Relaxed structures: CdZn3O4

In CdZn3O4, one O atom in 16 was replaced by N, F or S. All runs used one cell of 32 atoms, in which the atoms and the lattice relaxed.

N substituting for O in CdZn3O4 (P-43m), 1 in 16, spin-polarized, relaxed in r2SCAN (VASP):
{"group": "R3m", "cell": {"a": 13.332, "c": 8.058}, "sites": [["Cd", "3a", 0, 0, 0.9959], ["Cd", "9b", 0.0015, 0.5007, 0.9964], ["N", "3a", 0, 0, 0.2737], ["O", "9b", 0.0006, 0.5003, 0.2674], ["O", "9b", 0.089, 0.178, 0.9132], ["O", "9b", 0.1553, 0.0776, 0.5783], ["O", "18c", 0.0883, 0.4085, 0.9128], ["Zn", "9b", 0.0833, 0.1667, 0.6654], ["Zn", "9b", 0.1654, 0.0827, 0.329], ["Zn", "18c", 0.084, 0.4161, 0.6674]]}

N substituting for O in CdZn3O4 (P-43m), 1 in 16, spin-polarized, relaxed in PBEsol (VASP):
{"group": "R3m", "cell": {"a": 13.28, "c": 8.066}, "sites": [["Cd", "3a", 0, 0, 0.0027], ["Cd", "9b", 0.0019, 0.5009, 0.9974], ["N", "3a", 0, 0, 0.2709], ["O", "9b", 0.0005, 0.5003, 0.2671], ["O", "9b", 0.0888, 0.1777, 0.9117], ["O", "9b", 0.1561, 0.078, 0.5784], ["O", "18c", 0.0887, 0.409, 0.9123], ["Zn", "9b", 0.0832, 0.1664, 0.6658], ["Zn", "9b", 0.1634, 0.0817, 0.3296], ["Zn", "18c", 0.0841, 0.4166, 0.6671]]}

F substituting for O in CdZn3O4 (P-43m), 1 in 16, relaxed in r2SCAN (VASP):
{"group": "R3m", "cell": {"a": 13.357, "c": 8.148}, "sites": [["Cd", "3a", 0, 0, 0.9874], ["Cd", "9b", 0.167, 0.334, 0.3349], ["F", "3a", 0, 0, 0.2698], ["O", "9b", 0.0004, 0.5002, 0.2686], ["O", "9b", 0.0895, 0.1791, 0.9116], ["O", "9b", 0.1536, 0.0768, 0.5758], ["O", "18c", 0.0879, 0.4104, 0.9096], ["Zn", "9b", 0.0837, 0.1673, 0.6659], ["Zn", "9b", 0.1841, 0.0921, 0.3411], ["Zn", "18c", 0.0842, 0.4164, 0.6652]]}

F substituting for O in CdZn3O4 (P-43m), 1 in 16, relaxed in PBEsol (VASP):
{"group": "R3m", "cell": {"a": 13.338, "c": 8.127}, "sites": [["Cd", "3a", 0, 0, 0.9859], ["Cd", "9b", 0.167, 0.3341, 0.3346], ["F", "3a", 0, 0, 0.2691], ["O", "9b", 0.0003, 0.5002, 0.2682], ["O", "9b", 0.0895, 0.1791, 0.9119], ["O", "9b", 0.1536, 0.0768, 0.5762], ["O", "18c", 0.0876, 0.4105, 0.9099], ["Zn", "9b", 0.0837, 0.1675, 0.6659], ["Zn", "9b", 0.1843, 0.0921, 0.3412], ["Zn", "18c", 0.0842, 0.4163, 0.6652]]}

S substituting for O in CdZn3O4 (P-43m), 1 in 16, relaxed in r2SCAN (VASP):
{"group": "R3m", "cell": {"a": 13.434, "c": 8.162}, "sites": [["Cd", "3a", 0, 0, 0.9635], ["Cd", "9b", 0.0053, 0.5026, 0.0008], ["O", "9b", 0.0912, 0.1824, 0.9065], ["O", "9b", 0.159, 0.0795, 0.5846], ["O", "9b", 0.1669, 0.3338, 0.6009], ["O", "18c", 0.0839, 0.4045, 0.9124], ["S", "3a", 0, 0, 0.2622], ["Zn", "9b", 0.0841, 0.1681, 0.6619], ["Zn", "9b", 0.1876, 0.0938, 0.3421], ["Zn", "18c", 0.0878, 0.4183, 0.6682]]}

S substituting for O in CdZn3O4 (P-43m), 1 in 16, relaxed in PBEsol (VASP):
{"group": "R3m", "cell": {"a": 13.411, "c": 8.146}, "sites": [["Cd", "3a", 0, 0, 0.967], ["Cd", "9b", 0.0054, 0.5027, 0.0007], ["O", "9b", 0.0001, 0.5, 0.2673], ["O", "9b", 0.091, 0.182, 0.9071], ["O", "9b", 0.1593, 0.0797, 0.5847], ["O", "18c", 0.0839, 0.4048, 0.912], ["S", "3a", 0, 0, 0.2643], ["Zn", "9b", 0.0838, 0.1676, 0.6625], ["Zn", "9b", 0.1877, 0.0938, 0.3418], ["Zn", "18c", 0.0875, 0.4179, 0.6675]]}
